Computed properties of YAgS2O8 (Amm2)

This crystal was built from YCuS2O8 (Amm2; itself made from CaSO4 by substitution) by replacing Cu by Ag.

How was it computed?
VASP relaxed the cell in LDA, with PBE PAW potentials (O, S, Y_sv, Ag), a 520 eV cutoff, Gaussian smearing of 0.02 eV. That geometry also served for SCAN (VASP). A copy was also relaxed with the machine-learned potential MACE-MPA-0.

Computing times, on virtual CPUs of a shared server
Method | k-points | One run
LDA (VASP) | 4×5×5 | 2.2 min on 1 CPU
SCAN (VASP) | 4×5×5 | 7.3 min on 2 CPUs
MACE-MPA-0 | n/a | under 1 s on 1 CPU
One run is the wall time to compute the 12-atom cell from scratch, at fixed geometry with those k-points, plus any analysis of its bands, orbitals and charges, which differs between methods.

The cell's proportions changed by 32% as it relaxed. The formation energy's elemental references include the S8 molecule.

What does the calculation predict?
Band gap (eV): LDA gives 2.70, SCAN gives 3.21
Formation energy (eV/atom): LDA gives −2.083, MACE-MPA-0 gives −1.877
Volume per atom (Å³): LDA gives 11.98, MACE-MPA-0 gives 13.24

In LDA the gap is indirect; the valence edge is mainly Ag d and O p.

What is known of its stability?
At 0 K, MACE-MPA-0 finds it unstable, with imaginary vibration at the zone centre (down to 37i cm⁻¹).

Where are the atoms?
{"space_group": "Amm2 (No. 38)", "abc_angstrom": [6.754, 6.843, 6.222], "angles": [90, 90, 90], "sites": [["O", "4d", 0, 0.177, 0.0155], ["O", "4e", 0.5, 0.3276, 0.4937], ["O", "4c", 0.3293, 0, 0.7001], ["O", "4c", 0.1818, 0, 0.2873], ["S", "2a", 0, 0, 0.1458], ["S", "2b", 0.5, 0, 0.8462], ["Ag", "2a", 0, 0, 0.6542], ["Y", "2b", 0.5, 0, 0.3607]]}

Y has 8 O at 2.20 to 2.57 Å; Ag has 8 O at 2.24 to 2.59 Å; S has 4 O at 1.46 to 1.51 Å.